Relaxed structures from a DFT study of La on Y's site in Y3Al5O12 (Ia-3d)

They can include metastable forms and reference structures, such as a clean host or a free molecule. Learned potentials proposed many of the starting structures, and made any amorphous part.

A periodic cell (Al20LaO48Y11), relaxed in r2SCAN:
80
Lattice="6.0052 6.0052 -6.0052 6.0052 6.0052 6.0052 6.0052 -6.0052 -6.0052" pbc="T T T"
O 11.555 0.628 -10.258
Al 10.472 -0.001 -9.011
O 13.235 2.47 -8.647
O 9.36 1.221 -8.403
Al 12.006 3.022 -7.508
O 8.401 3.367 -7.229
O 7.8 -0.373 -6.612
O 6.602 -4.214 -6.376
O 11.411 1.789 -6.388
O 12.62 4.222 -6.373
Al 9.015 -1.503 -6.012
Al 6.015 -0.002 -6.007
Al 11.994 -0.007 -5.987
Y 9.007 1.501 -6.005
Al 9.015 4.501 -6.028
Y 15.009 4.503 -6.011
O 6.616 1.782 -5.643
O 7.786 5.64 -5.477
O 10.217 -0.368 -5.388
O 13.805 6.377 -5.404
O 8.413 -2.635 -4.798
O 14.407 2.637 -4.788
O 9.61 3.381 -4.794
Y 5.999 -2.988 -4.508
Al 6.001 2.982 -4.509
Y 12.015 2.999 -4.508
O 6.381 -0.602 -4.219
O 12.373 0.608 -4.214
O 11.661 5.397 -4.227
O 8.648 1.209 -3.614
O 15.366 4.783 -3.614
O 9.465 7.251 -3.635
O 4.782 2.394 -3.377
O 7.229 3.534 -3.37
O 13.221 8.403 -3.377
Al 9.026 -2.981 -3.014
Y 4.507 0 -3.004
Al 7.515 -0.001 -3.005
Y 10.51 -0.001 -3.007
Al 9.027 2.98 -2.997
Al 15.006 3 -3.005
La 7.506 6.005 -3.006
Al 10.55 6.004 -3.005
Y 13.514 6.004 -3.005
O 4.78 -2.394 -2.634
O 10.804 2.381 -2.638
O 13.221 3.606 -2.634
O 8.649 -1.209 -2.397
O 2.63 1.212 -2.404
O 9.464 4.758 -2.376
O 6.382 0.601 -1.792
O 5.551 5.374 -1.759
O 11.661 6.612 -1.783
Y 6 2.984 -1.501
Al 12.007 3.005 -1.503
Y 12.015 9.01 -1.504
O 8.413 2.633 -1.213
O 3.601 3.364 -1.222
O 9.611 8.628 -1.216
O 4.229 -0.372 -0.611
O 10.217 0.366 -0.623
O 7.787 6.367 -0.535
O 11.416 4.219 -0.364
Al 6.015 0 -0.004
Al 11.994 0.005 -0.025
Y 3.011 1.505 -0.021
Al 9.015 1.501 0
Y 9.017 4.498 0.015
Al 9.016 7.507 0.016
O 5.41 1.783 0.358
O 6.603 4.212 0.365
O 11.411 10.221 0.376
O 10.235 6.375 0.606
O 9.605 2.64 1.216
Al 6.001 2.998 1.497
O 8.635 4.791 2.398
O 4.799 3.622 2.632
Al 9.001 3.003 2.999
Al 7.501 6.005 3
O 6.367 5.396 4.208

A periodic cell (Al20LaO48Y11, charge +2), relaxed in r2SCAN:
80
Lattice="6.0052 6.0052 -6.0052 6.0052 6.0052 6.0052 6.0052 -6.0052 -6.0052" pbc="T T T"
O 11.581 0.59 -10.25
Al 9.022 -2.976 -9.012
Al 10.481 -0.032 -9.003
O 13.227 2.54 -8.644
O 9.381 1.211 -8.413
Al 11.978 3.033 -7.498
O 8.43 3.335 -7.221
O 7.798 -0.367 -6.62
O 11.446 1.749 -6.414
O 12.574 4.226 -6.359
O 6.677 -4.312 -6.311
Y 14.938 4.518 -6.056
Al 9.007 -1.483 -5.998
Y 9.01 1.465 -6.026
Al 9.14 4.354 -5.999
Al 11.997 6.005 -5.98
O 6.584 1.79 -5.677
O 10.211 -0.362 -5.364
O 13.765 6.405 -5.425
O 7.693 5.002 -5.054
O 8.402 -2.617 -4.801
O 14.451 2.651 -4.784
O 9.771 3.278 -4.78
Al 5.874 3.011 -4.657
Y 5.99 -2.969 -4.495
Y 12.086 2.955 -4.494
O 6.385 -0.587 -4.221
O 12.378 0.595 -4.181
O 11.663 5.392 -4.228
O 7.319 3.961 -4.014
O 9.445 7.259 -3.699
O 8.6 1.294 -3.578
O 15.362 4.782 -3.618
O 13.221 8.396 -3.372
O 4.886 2.47 -3.345
Al 9.027 -2.938 -3.028
Y 4.506 -0.018 -3.023
Al 7.492 0.035 -2.994
Y 10.51 0.008 -2.997
Al 9.214 2.985 -2.993
Al 10.539 6.013 -3.038
Y 13.513 6.004 -3.006
La 7.506 6.189 -2.822
O 4.766 -2.379 -2.634
O 10.878 2.345 -2.58
O 13.259 3.585 -2.606
O 8.642 -1.174 -2.41
O 2.678 1.237 -2.414
O 9.438 4.765 -2.416
O 6.331 0.591 -1.768
O 5.569 5.312 -1.752
O 11.639 6.602 -1.794
Al 12.088 2.957 -1.458
Y 12.008 8.989 -1.542
Y 5.969 2.968 -1.426
O 8.337 2.7 -1.311
O 9.573 8.601 -1.256
O 3.617 3.372 -1.197
O 10.142 0.426 -0.66
O 4.122 -0.339 -0.535
O 7.792 6.37 -0.465
O 11.443 4.184 -0.361
Al 11.806 0.011 -0.02
Al 8.931 1.547 -0.047
Y 3.039 1.581 -0.037
Y 9.025 4.514 0.033
Al 12.021 5.995 -0.016
Al 9.04 7.517 0.028
Al 5.985 5.982 0.061
O 11.247 10.234 0.272
O 5.391 1.81 0.368
O 6.612 4.209 0.383
O 10.248 6.376 0.62
O 9.578 2.644 1.18
Al 6.008 3.013 1.518
O 8.629 4.79 2.413
O 4.801 3.646 2.637
Al 8.999 2.989 2.99
Al 7.522 6.016 3.034
O 6.413 5.432 4.293

A periodic cell (Al20LaO48Y11, charge -2), relaxed in r2SCAN:
80
Lattice="6.0052 6.0052 -6.0052 6.0052 6.0052 6.0052 6.0052 -6.0052 -6.0052" pbc="T T T"
O 11.521 0.599 -10.262
Al 10.457 -0.009 -9.001
O 13.244 2.48 -8.608
O 9.356 1.219 -8.398
Al 12.004 3.017 -7.494
O 8.408 3.363 -7.226
O 7.795 -0.381 -6.602
O 6.592 -4.238 -6.395
O 11.406 1.785 -6.378
O 12.611 4.221 -6.364
Al 9.013 -1.502 -5.999
Al 6.01 -0.017 -5.995
Al 11.995 -0.01 -5.976
Y 9.004 1.491 -5.996
Al 9.015 4.494 -6.022
Y 15.01 4.496 -6
O 6.607 1.77 -5.636
O 7.771 5.604 -5.482
O 10.22 -0.375 -5.377
O 13.801 6.369 -5.397
O 8.424 -2.612 -4.772
O 14.413 2.628 -4.771
O 9.61 3.378 -4.791
Y 6.011 -3.016 -4.506
Al 5.998 2.97 -4.503
Y 12.013 2.993 -4.494
O 6.392 -0.598 -4.214
O 12.377 0.599 -4.202
O 11.656 5.395 -4.223
O 8.646 1.199 -3.606
O 15.359 4.77 -3.601
O 9.49 7.258 -3.61
O 4.776 2.394 -3.38
O 7.241 3.512 -3.394
O 13.222 8.398 -3.371
Y 4.505 -0.007 -3
Al 7.514 -0.007 -2.997
Y 10.509 -0.007 -2.998
Al 2.998 2.99 -2.987
Al 9.027 2.972 -2.996
La 7.517 6 -2.989
Al 10.554 5.999 -2.996
Y 13.506 5.998 -2.996
O 4.776 -2.411 -2.613
O 10.802 2.372 -2.628
O 13.222 3.595 -2.622
O 8.644 -1.215 -2.386
O 2.621 1.209 -2.4
O 9.494 4.736 -2.385
O 6.393 0.582 -1.779
O 11.657 6.598 -1.769
O 5.518 5.389 -1.738
Y 6.011 3.004 -1.497
Al 12.005 2.995 -1.498
Y 12.012 8.998 -1.503
O 8.425 2.596 -1.221
O 3.582 3.373 -1.211
O 9.61 8.62 -1.204
O 4.233 -0.388 -0.596
O 10.216 0.358 -0.617
O 7.773 6.392 -0.509
O 11.427 4.213 -0.372
Al 6.01 0.002 0.003
Al 11.991 -0.006 -0.02
Y 2.997 1.498 0.018
Al 9.013 1.486 0.006
Y 9.002 4.495 -0.005
Al 9.015 7.505 0.029
O 5.423 1.778 0.381
O 6.589 4.218 0.402
O 11.408 10.208 0.385
O 10.238 6.38 0.607
O 9.587 2.615 1.225
Al 5.998 2.993 1.514
O 8.626 4.779 2.414
O 4.795 3.619 2.641
Al 3.02 3.017 3.007
Al 9.002 2.999 3
Al 7.505 5.997 3.009
O 6.372 5.388 4.214

A periodic cell (Al20LaO48Y11, charge -1, atomic moments summing to 0.6 μB), relaxed in r2SCAN:
80
Lattice="6.0052 6.0052 -6.0052 6.0052 6.0052 6.0052 6.0052 -6.0052 -6.0052" pbc="T T T"
O 11.528 0.611 -10.271
Al 10.466 0 -9.011
O 13.245 2.485 -8.618
O 9.353 1.221 -8.405
Al 12.004 3.023 -7.501
O 8.404 3.361 -7.232
O 7.802 -0.37 -6.613
O 6.593 -4.227 -6.402
O 11.403 1.797 -6.376
O 12.617 4.225 -6.367
Al 9.018 -1.497 -6.009
Al 6.013 -0.011 -6.005
Al 11.994 -0.003 -5.984
Y 9.004 1.497 -6.01
Al 9.017 4.497 -6.033
Y 15.011 4.506 -6.008
O 6.613 1.778 -5.649
O 7.778 5.615 -5.49
O 10.216 -0.36 -5.38
O 13.807 6.373 -5.403
O 8.426 -2.611 -4.784
O 14.411 2.643 -4.784
O 9.618 3.376 -4.803
Y 6.014 -3.016 -4.511
Al 5.999 2.98 -4.516
Y 12.019 3.002 -4.503
O 6.39 -0.595 -4.22
O 12.37 0.613 -4.208
O 11.667 5.399 -4.23
O 8.654 1.204 -3.622
O 15.359 4.782 -3.611
O 9.486 7.259 -3.617
O 4.78 2.4 -3.386
O 7.241 3.518 -3.401
O 13.218 8.402 -3.374
Al 9.027 -2.981 -3.007
Y 4.502 -0.001 -3.008
Al 7.519 -0.001 -3.006
Y 10.511 -0.001 -3.004
Al 2.999 2.999 -2.997
Al 9.028 2.979 -3.004
La 7.487 6.003 -3.001
Al 10.559 6.005 -3.005
Y 13.513 6.003 -3.005
O 4.779 -2.401 -2.625
O 10.806 2.376 -2.647
O 13.22 3.607 -2.637
O 8.654 -1.205 -2.39
O 2.624 1.215 -2.409
O 9.488 4.749 -2.396
O 6.389 0.594 -1.792
O 11.668 6.611 -1.782
O 5.521 5.393 -1.744
Y 6.019 3.017 -1.501
Al 12.005 3.003 -1.51
Y 12.018 9.008 -1.505
O 8.425 2.608 -1.228
O 3.59 3.373 -1.219
O 9.617 8.633 -1.209
O 4.233 -0.378 -0.605
O 10.216 0.358 -0.629
O 7.777 6.396 -0.519
O 11.425 4.218 -0.376
Al 6.014 0.009 -0.008
Al 11.995 0.002 -0.026
Y 2.994 1.506 0.004
Al 9.017 1.495 -0.003
Y 8.999 4.498 -0.013
Al 9.018 7.512 0.021
O 5.419 1.785 0.368
O 6.592 4.226 0.393
O 11.404 10.213 0.367
O 10.239 6.382 0.599
O 9.594 2.629 1.214
Al 5.999 3 1.503
O 8.628 4.788 2.403
O 4.8 3.626 2.642
Al 9.003 3.005 2.991
Al 7.502 6.005 3
O 6.365 5.39 4.203

A periodic cell (Al20LaO48Y11, charge +1, atomic moments summing to 0.9 μB), relaxed in r2SCAN:
80
Lattice="6.0052 6.0052 -6.0052 6.0052 6.0052 6.0052 6.0052 -6.0052 -6.0052" pbc="T T T"
O 11.574 0.624 -10.251
Al 10.471 0 -9.008
Al 9.01 3.003 -9.001
O 13.238 2.465 -8.648
O 9.367 1.219 -8.396
Al 12.008 3.021 -7.504
O 8.406 3.367 -7.225
O 7.797 -0.374 -6.608
O 6.605 -4.207 -6.37
O 11.416 1.784 -6.387
O 12.623 4.221 -6.372
Al 9.018 -1.5 -6.009
Al 6.015 0.007 -6.006
Al 12.003 -0.005 -5.97
Y 9.006 1.503 -5.999
Al 9.021 4.501 -6.024
Y 15.01 4.502 -6.011
Al 12.02 5.998 -6.006
O 6.618 1.785 -5.64
O 7.789 5.644 -5.47
O 10.225 -0.367 -5.394
O 13.803 6.379 -5.404
O 8.421 -2.637 -4.797
O 14.412 2.638 -4.786
O 9.611 3.383 -4.787
Y 6.016 -2.963 -4.509
Al 6.003 2.984 -4.506
Y 12.024 2.998 -4.506
O 6.383 -0.605 -4.22
O 12.38 0.609 -4.21
O 11.663 5.393 -4.222
O 8.65 1.204 -3.614
O 15.373 4.786 -3.614
O 9.453 7.246 -3.626
O 4.791 2.393 -3.369
O 7.234 3.539 -3.364
O 13.23 8.403 -3.376
Al 9.028 -2.967 -3.006
Y 4.51 -0.002 -3.004
Al 7.515 -0.001 -3.003
Y 10.515 -0.001 -3.003
Al 9.027 2.966 -3
La 7.508 6.003 -3.004
Al 10.559 6.006 -3.003
Y 13.517 6.005 -3.004
O 4.79 -2.394 -2.636
O 10.807 2.387 -2.638
O 13.229 3.607 -2.63
O 8.651 -1.205 -2.392
O 2.636 1.216 -2.398
O 9.454 4.765 -2.379
O 6.382 0.605 -1.788
O 5.569 5.382 -1.76
O 11.663 6.618 -1.784
Y 6.017 2.965 -1.495
Al 12.011 3.004 -1.505
Y 12.024 9.014 -1.502
O 8.422 2.636 -1.209
O 3.618 3.379 -1.227
O 9.611 8.627 -1.219
O 4.229 -0.367 -0.608
O 10.226 0.366 -0.611
O 7.789 6.367 -0.537
O 11.403 4.229 -0.379
Al 12.003 0.004 -0.037
Y 3.003 1.508 -0.039
Al 9.018 1.499 0.002
Y 9.006 4.496 0.039
Al 9.02 7.51 0.018
O 5.399 1.777 0.377
O 6.606 4.208 0.365
O 11.416 10.226 0.381
O 10.234 6.372 0.606
O 9.624 2.625 1.226
Al 6.007 3 1.503
O 8.64 4.788 2.397
O 4.802 3.618 2.636
Al 7.51 6.005 3.002
Al 9.01 9.007 2.995
O 6.375 5.396 4.208

A periodic cell (Al40LaO96Y23), relaxed in r2SCAN:
160
Lattice="0 0 -12.0104 0 12.0104 0 12.0104 0 0" pbc="T T T"
Y 3.002 7.506 -12.006
O 5.411 1.794 -11.656
O 6.61 4.221 -11.645
O 0.602 7.789 -11.649
O 11.409 10.224 -11.63
O 1.781 11.651 -11.483
O 7.801 0.373 -11.41
O 4.219 5.637 -11.412
O 10.221 6.377 -11.405
O 9.601 2.649 -10.802
O 2.407 3.374 -10.804
O 8.396 8.636 -10.795
O 3.604 9.389 -10.795
Al 6 3.008 -10.513
Y 11.997 3.023 -10.516
Y 6.007 9.006 -10.511
Al 12.002 8.988 -10.509
O 11.55 0.629 -10.257
O 0.369 5.404 -10.224
O 6.377 6.609 -10.227
O 5.659 11.403 -10.231
O 3.462 1.248 -9.636
O 8.634 4.793 -9.615
O 2.648 7.209 -9.617
O 9.354 10.788 -9.615
O 7.211 2.401 -9.381
O 4.799 3.633 -9.375
O 10.782 8.401 -9.375
O 1.221 9.536 -9.368
La 1.497 0.001 -9.009
Al 4.546 0 -9.008
Y 7.507 -0.001 -9.008
Al 10.467 0 -9.008
Al 3.02 3.027 -9.017
Al 8.995 3.006 -9.012
Al 1.506 6.005 -9.008
Y 4.511 6.006 -9.008
Al 7.503 6.005 -9.008
Y 10.505 6.005 -9.007
Al 3.02 8.983 -8.999
Al 8.995 9.003 -9.004
O 1.222 2.474 -8.648
O 10.782 3.61 -8.64
O 4.798 8.377 -8.641
O 7.211 9.609 -8.635
O 9.354 1.222 -8.402
O 2.648 4.801 -8.398
O 8.634 7.217 -8.401
O 3.461 10.762 -8.38
O 5.659 0.606 -7.785
O 6.377 5.401 -7.789
O 0.369 6.606 -7.792
O 11.55 11.381 -7.759
Y 6.007 3.003 -7.505
Al 12.002 3.022 -7.507
Al 6 9.002 -7.503
Y 11.996 8.987 -7.499
O 3.604 2.621 -7.221
O 8.395 3.374 -7.221
O 2.407 8.637 -7.211
O 9.601 9.362 -7.214
O 10.221 5.633 -6.61
O 4.219 6.374 -6.603
O 7.801 11.636 -6.607
O 1.781 0.359 -6.533
O 11.409 1.786 -6.386
O 0.602 4.221 -6.367
O 6.61 7.789 -6.371
O 5.411 10.216 -6.36
Al 3.01 1.501 -5.985
Y 9.005 1.502 -6.005
Y 3.002 4.504 -6.01
Al 9.005 4.502 -6.006
Al 6.005 6.003 -6.003
Al 12.009 6.001 -6.002
Al 3.006 7.503 -5.997
Y 9.001 7.501 -6.001
Y 3.017 10.501 -5.984
Al 9.013 10.505 -5.999
Al 6.017 12.006 -6.001
Al 11.992 12.001 -5.981
O 6.617 1.786 -5.634
O 5.399 4.215 -5.637
O 11.402 7.783 -5.632
O 0.596 10.213 -5.634
O 4.23 0.367 -5.398
O 7.791 5.632 -5.397
O 1.786 6.373 -5.398
O 10.214 11.643 -5.375
O 2.4 2.641 -4.786
O 9.614 3.37 -4.793
O 3.611 8.635 -4.781
O 8.402 9.373 -4.787
Y -0.001 2.998 -4.505
Al 6.007 3.002 -4.506
Y 6.011 9.004 -4.499
Al 12.007 8.999 -4.5
O 0.354 0.61 -4.207
O 11.64 5.397 -4.215
O 5.638 6.609 -4.216
O 6.378 11.403 -4.214
O 8.635 1.219 -3.606
O 3.372 4.793 -3.611
O 9.375 7.218 -3.607
O 2.633 10.794 -3.603
O 4.792 2.397 -3.375
O 7.221 3.61 -3.376
O 1.215 8.4 -3.371
O 10.793 9.606 -3.371
Al 1.496 0 -3.003
Y 4.507 0 -3.002
Al 7.509 0 -3.003
Y 10.501 0 -3.002
Al 3.004 3.006 -3.007
Al 9.007 3.004 -3.005
Y 1.501 6.004 -3.003
Al 4.504 6.005 -3.003
Y 7.506 6.004 -3.003
Al 10.508 6.005 -3.003
Al 3.004 9.004 -2.998
Al 9.008 9.005 -3.001
O 10.793 2.404 -2.634
O 1.216 3.61 -2.635
O 7.222 8.399 -2.63
O 4.792 9.613 -2.63
O 2.633 1.215 -2.401
O 9.375 4.792 -2.399
O 3.372 7.217 -2.395
O 8.635 10.791 -2.398
O 6.378 0.607 -1.791
O 5.638 5.401 -1.789
O 11.641 6.612 -1.79
O 0.354 11.401 -1.799
Y 6.012 3.007 -1.506
Al 12.007 3.011 -1.506
Y 0 9.012 -1.501
Al 6.008 9.007 -1.5
O 8.403 2.637 -1.219
O 3.611 3.375 -1.225
O 9.614 8.64 -1.213
O 2.4 9.369 -1.219
O 10.214 0.367 -0.631
O 1.787 5.637 -0.608
O 7.791 6.378 -0.609
O 4.231 11.643 -0.607
O 0.596 1.797 -0.372
O 11.402 4.226 -0.373
O 5.398 7.795 -0.368
O 6.617 10.223 -0.372
Al 6.017 0.004 -0.005
Al 11.992 0.009 -0.024
Y 3.016 1.509 -0.021
Al 9.013 1.505 -0.006
Al 3.006 4.507 -0.009
Y 9 4.509 -0.004
Al 6.005 6.007 -0.002
Al 12.009 6.009 -0.004
Al 9.005 7.508 0
Al 3.01 10.509 -0.02
Y 9.006 10.507 -0.001

A periodic cell (Al40LaO96Y23, charge -1, atomic moments summing to 0.6 μB), relaxed in r2SCAN:
160
Lattice="0 0 -12.0104 0 12.0104 0 12.0104 0 0" pbc="T T T"
Y 2.993 1.504 -12.004
Y 9.014 4.502 -12.006
O 0.602 7.784 -11.654
O 5.417 1.791 -11.646
O 6.612 4.221 -11.643
O 11.399 10.216 -11.637
O 1.77 11.622 -11.496
O 7.797 0.37 -11.411
O 4.226 5.64 -11.416
O 10.225 6.378 -11.408
O 9.596 2.638 -10.8
O 2.416 3.393 -10.792
O 8.398 8.633 -10.796
O 3.613 9.382 -10.802
Y 0.01 2.995 -10.511
Al 6.005 3.008 -10.511
Y 6.01 9.008 -10.509
Al 12.002 8.985 -10.517
O 11.531 0.616 -10.266
O 0.379 5.409 -10.224
O 6.382 6.608 -10.227
O 5.66 11.403 -10.232
O 3.481 1.258 -9.624
O 8.636 4.792 -9.612
O 2.651 7.208 -9.624
O 9.353 10.785 -9.614
O 7.216 2.403 -9.378
O 4.805 3.637 -9.374
O 10.785 8.402 -9.38
O 1.23 9.527 -9.391
La 1.499 0.008 -9.016
Al 4.549 0 -9.007
Y 7.507 0 -9.009
Al 10.465 -0.001 -9.008
Al 3.024 3.029 -9.01
Al 9.003 3.007 -9.012
Al 1.511 6.006 -9.008
Y 4.513 6.006 -9.007
Al 7.509 6.005 -9.008
Y 10.515 6.002 -9.009
Al 3.022 8.985 -9.006
Al 9.003 9.002 -9.004
O 1.233 2.488 -8.62
O 10.784 3.608 -8.634
O 4.803 8.377 -8.64
O 7.216 9.607 -8.637
O 9.354 1.224 -8.401
O 2.651 4.806 -8.389
O 8.637 7.218 -8.403
O 3.475 10.756 -8.388
O 5.661 0.606 -7.782
O 6.382 5.404 -7.788
O 0.378 6.604 -7.792
O 11.537 11.39 -7.753
Y 6.01 3.002 -7.506
Al 12.001 3.027 -7.499
Y 0.003 9.01 -7.506
Al 6.005 9.003 -7.505
O 3.615 2.629 -7.213
O 8.398 3.376 -7.22
O 2.413 8.624 -7.222
O 9.598 9.371 -7.217
O 10.225 5.632 -6.608
O 4.225 6.373 -6.599
O 7.798 11.639 -6.605
O 1.773 0.382 -6.524
O 11.4 1.793 -6.38
O 0.601 4.228 -6.361
O 6.611 7.79 -6.373
O 5.416 10.219 -6.369
Al 3.011 1.508 -5.982
Y 9.004 1.501 -6.006
Y 3.004 4.505 -6.006
Al 9.008 4.505 -6.006
Al 0.001 6.009 -6.004
Al 6.01 6.006 -6.003
Al 3.009 7.503 -5.999
Y 9.011 7.507 -6.008
Y 3 10.508 -6.007
Al 9.009 10.507 -6.001
Al 6.011 12.006 -5.999
Al 11.991 12.008 -5.982
O 6.616 1.788 -5.631
O 5.405 4.217 -5.634
O 11.407 7.788 -5.632
O 0.59 10.224 -5.622
O 4.228 0.373 -5.399
O 7.794 5.633 -5.399
O 1.79 6.376 -5.396
O 10.211 11.643 -5.374
O 2.401 2.646 -4.781
O 9.609 3.373 -4.791
O 3.607 8.634 -4.785
O 8.403 9.376 -4.787
Y -0.001 3.001 -4.503
Al 6.007 3.002 -4.502
Y 6.004 9.011 -4.505
Al 12.005 9.002 -4.5
O 0.353 0.616 -4.205
O 11.64 5.402 -4.216
O 5.637 6.608 -4.217
O 6.377 11.406 -4.215
O 8.632 1.219 -3.605
O 3.374 4.792 -3.607
O 9.378 7.219 -3.606
O 2.626 10.794 -3.6
O 4.789 2.4 -3.376
O 7.22 3.61 -3.373
O 1.214 8.398 -3.374
O 10.789 9.602 -3.371
Al 1.492 0 -3.003
Y 4.498 0.002 -2.999
Al 7.505 0 -3.003
Y 10.502 0 -3.003
Al 3.002 3.004 -2.999
Al 9.004 3.005 -3.002
Y 1.502 6.005 -3.003
Al 4.506 6.004 -3.002
Y 7.508 6.005 -3.003
Al 10.509 6.005 -3.002
Al 3.002 9.006 -3.006
Al 9.005 9.005 -3.004
O 10.788 2.408 -2.637
O 1.213 3.612 -2.634
O 7.221 8.401 -2.632
O 4.789 9.611 -2.63
O 2.624 1.216 -2.406
O 9.377 4.791 -2.401
O 3.375 7.218 -2.4
O 8.632 10.791 -2.402
O 6.378 0.605 -1.789
O 5.637 5.402 -1.789
O 11.64 6.609 -1.789
O 0.351 11.392 -1.803
Y 6 2.998 -1.499
Al 12.004 3.009 -1.507
Y -0.001 9.009 -1.503
Al 6.008 9.008 -1.503
O 8.402 2.635 -1.219
O 3.607 3.379 -1.222
O 9.609 8.637 -1.216
O 2.402 9.363 -1.226
O 10.209 0.367 -0.634
O 1.791 5.636 -0.61
O 7.794 6.376 -0.608
O 4.229 11.637 -0.606
O 0.587 1.784 -0.391
O 11.407 4.224 -0.376
O 5.405 7.793 -0.371
O 6.616 10.222 -0.374
Al 6.01 0.004 -0.005
Al 11.989 0.002 -0.026
Al 9.008 1.503 -0.005
Al 3.01 4.51 -0.006
Al 0.002 6.002 -0.002
Al 6.01 6.005 -0.003
Y 3.003 7.506 0.001
Al 9.007 7.505 0
Al 3.012 10.502 -0.025
Y 9.005 10.509 0

A periodic cell (Al20LaO48Y11), relaxed in HSE06:
80
Lattice="6.0052 6.0052 -6.0052 6.0052 6.0052 6.0052 6.0052 -6.0052 -6.0052" pbc="T T T"
O 11.56 0.627 -10.254
Al 10.471 -0.001 -9.011
O 13.231 2.471 -8.652
O 9.355 1.217 -8.404
Al 12.006 3.022 -7.508
O 8.402 3.362 -7.224
O 7.805 -0.368 -6.612
O 6.602 -4.21 -6.371
O 11.412 1.793 -6.383
O 12.619 4.218 -6.368
Al 9.015 -1.503 -6.012
Al 6.015 -0.002 -6.007
Al 11.994 -0.007 -5.987
Y 9.007 1.501 -6.005
Al 9.015 4.501 -6.028
Y 15.009 4.504 -6.012
O 6.615 1.786 -5.649
O 7.79 5.646 -5.477
O 10.213 -0.363 -5.388
O 13.81 6.372 -5.405
O 8.414 -2.64 -4.803
O 14.408 2.642 -4.792
O 9.609 3.376 -4.798
Y 5.999 -2.988 -4.508
Al 6.001 2.982 -4.509
Y 12.015 2.999 -4.509
O 6.376 -0.601 -4.214
O 12.367 0.607 -4.21
O 11.666 5.398 -4.223
O 8.653 1.204 -3.613
O 15.361 4.787 -3.613
O 9.46 7.246 -3.635
O 4.786 2.394 -3.372
O 7.225 3.533 -3.365
O 13.216 8.404 -3.372
Al 9.026 -2.981 -3.014
Y 4.506 0 -3.004
Al 7.515 -0.001 -3.005
Y 10.509 -0.001 -3.007
Al 9.027 2.98 -2.997
Al 15.006 3 -3.005
La 7.506 6.005 -3.006
Al 10.55 6.004 -3.005
Y 13.515 6.004 -3.005
O 4.785 -2.395 -2.64
O 10.808 2.382 -2.643
O 13.217 3.605 -2.639
O 8.654 -1.205 -2.397
O 2.635 1.208 -2.405
O 9.46 4.762 -2.377
O 6.376 0.6 -1.797
O 5.556 5.375 -1.763
O 11.666 6.611 -1.788
Y 6 2.984 -1.501
Al 12.007 3.005 -1.504
Y 12.015 9.01 -1.504
O 8.414 2.639 -1.208
O 3.6 3.358 -1.218
O 9.61 8.633 -1.212
O 4.225 -0.366 -0.61
O 10.213 0.361 -0.622
O 7.791 6.362 -0.535
O 11.417 4.215 -0.359
Al 6.015 0 -0.004
Al 11.994 0.005 -0.025
Y 3.011 1.504 -0.021
Al 9.015 1.501 0
Y 9.017 4.499 0.015
Al 9.016 7.507 0.016
O 5.411 1.787 0.353
O 6.603 4.208 0.36
O 11.412 10.216 0.371
O 10.231 6.37 0.605
O 9.604 2.645 1.211
Al 6.001 2.999 1.497
O 8.64 4.796 2.399
O 4.803 3.621 2.638
Al 9.001 3.003 2.999
Al 7.502 6.005 3
O 6.362 5.396 4.204

A periodic cell (Al20LaO48Y11, charge -1, net moment 1 μB), relaxed in HSE06:
80
Lattice="6.0052 6.0052 -6.0052 6.0052 6.0052 6.0052 6.0052 -6.0052 -6.0052" pbc="T T T"
O 11.551 0.619 -10.254
Al 10.463 0.012 -9.011
O 13.23 2.479 -8.638
O 9.343 1.229 -8.414
Al 12.004 3.023 -7.505
O 8.401 3.359 -7.223
O 7.808 -0.365 -6.615
O 6.604 -4.218 -6.377
O 11.391 1.803 -6.376
O 12.62 4.217 -6.364
Al 9.014 -1.501 -6.007
Al 11.987 0.004 -5.976
Y 9.005 1.5 -6.009
Al 9.017 4.499 -6.029
Y 15.013 4.504 -6.008
O 6.604 1.774 -5.664
O 7.791 5.631 -5.485
O 10.206 -0.36 -5.37
O 13.819 6.367 -5.404
O 8.412 -2.634 -4.793
O 14.417 2.657 -4.78
O 9.631 3.37 -4.81
Y 5.993 -3.003 -4.508
Al 5.997 2.966 -4.52
Y 12.016 3.003 -4.507
O 6.379 -0.598 -4.22
O 12.362 0.625 -4.197
O 11.678 5.409 -4.235
O 8.66 1.191 -3.632
O 15.357 4.793 -3.607
O 9.47 7.249 -3.627
O 4.789 2.402 -3.373
O 7.252 3.505 -3.43
O 13.207 8.403 -3.368
Al 9.016 -2.99 -3.005
Y 4.506 0.008 -3.016
Al 7.516 -0.003 -3.008
Y 10.51 -0.004 -3.002
Al 3.006 3.005 -2.99
Al 9.035 2.97 -3.01
La 7.512 5.956 -2.957
Al 10.556 6.005 -3.019
Y 13.513 6.007 -3.007
O 4.784 -2.398 -2.638
O 10.816 2.364 -2.647
O 13.212 3.608 -2.641
O 8.655 -1.204 -2.391
O 2.633 1.213 -2.408
O 9.517 4.734 -2.402
O 6.381 0.582 -1.8
O 11.668 6.606 -1.794
O 5.499 5.401 -1.737
Al 12.007 3.001 -1.505
Y 6.072 3.059 -1.502
Y 12.013 9.006 -1.505
O 8.432 2.579 -1.237
O 3.579 3.362 -1.21
O 9.614 8.637 -1.204
O 4.227 -0.367 -0.609
O 10.225 0.35 -0.619
O 7.764 6.428 -0.506
O 11.436 4.209 -0.364
Y 8.945 4.502 -0.062
Al 6.019 0.014 -0.016
Al 12.005 -0.001 -0.016
Y 3.018 1.502 -0.002
Al 9.028 1.492 0.002
Al 12.01 5.989 -0.007
Al 9.019 7.518 0.032
O 5.425 1.794 0.353
O 6.584 4.235 0.42
O 11.407 10.207 0.367
O 10.227 6.371 0.597
O 9.591 2.646 1.205
Al 5.988 2.997 1.507
O 8.635 4.799 2.416
O 4.792 3.617 2.649
Al 8.997 3.016 2.985
Al 7.501 6.007 3.002
O 6.362 5.39 4.204
